Relaxed structures: LaSeF

In LaSeF, every Se atom was replaced by S or Te. Each began in the structure of LaSeF, and the atoms and the lattice relaxed within its symmetry.

LaSeF (P-6m2), relaxed in r2SCAN (VASP):
{"group": "P-6m2", "cell": {"a": 4.194, "c": 4.202}, "sites": [["F", "1e", "2/3", "1/3", 0], ["La", "1a", 0, 0, 0], ["Se", "1d", "1/3", "2/3", 0.5]]}

LaSeF (P-6m2), relaxed in PBEsol (VASP):
{"group": "P-6m2", "cell": {"a": 4.153, "c": 4.144}, "sites": [["F", "1e", "2/3", "1/3", 0], ["La", "1a", 0, 0, 0], ["Se", "1d", "1/3", "2/3", 0.5]]}

LaSeF (P-6m2), relaxed in LDA (Quantum ESPRESSO):
{"group": "P-6m2", "cell": {"a": 4.118, "c": 4.108}, "sites": [["F", "1e", "2/3", "1/3", 0], ["La", "1a", 0, 0, 0], ["Se", "1d", "1/3", "2/3", 0.5]]}

LaTeF (P-6m2), relaxed in LDA (Quantum ESPRESSO):
{"group": "P-6m2", "cell": {"a": 4.212, "c": 4.45}, "sites": [["F", "1e", "2/3", "1/3", 0], ["La", "1a", 0, 0, 0], ["Te", "1d", "1/3", "2/3", 0.5]]}

LaSF (P-6m2), held on the lattice of LaSeF, relaxed in r2SCAN (VASP):
{"group": "P-6m2", "cell": {"a": 4.194, "c": 4.202}, "sites": [["F", "1e", "2/3", "1/3", 0], ["La", "1a", 0, 0, 0], ["S", "1d", "1/3", "2/3", 0.5]]}

LaSF (P-6m2), held on the lattice of LaSeF, relaxed in PBEsol (VASP):
{"group": "P-6m2", "cell": {"a": 4.153, "c": 4.144}, "sites": [["F", "1e", "2/3", "1/3", 0], ["La", "1a", 0, 0, 0], ["S", "1d", "1/3", "2/3", 0.5]]}

LaSF (P-6m2), held on the lattice of LaSeF, relaxed in LDA (Quantum ESPRESSO):
{"group": "P-6m2", "cell": {"a": 4.119, "c": 4.108}, "sites": [["F", "1e", "2/3", "1/3", 0], ["La", "1a", 0, 0, 0], ["S", "1d", "1/3", "2/3", 0.5]]}
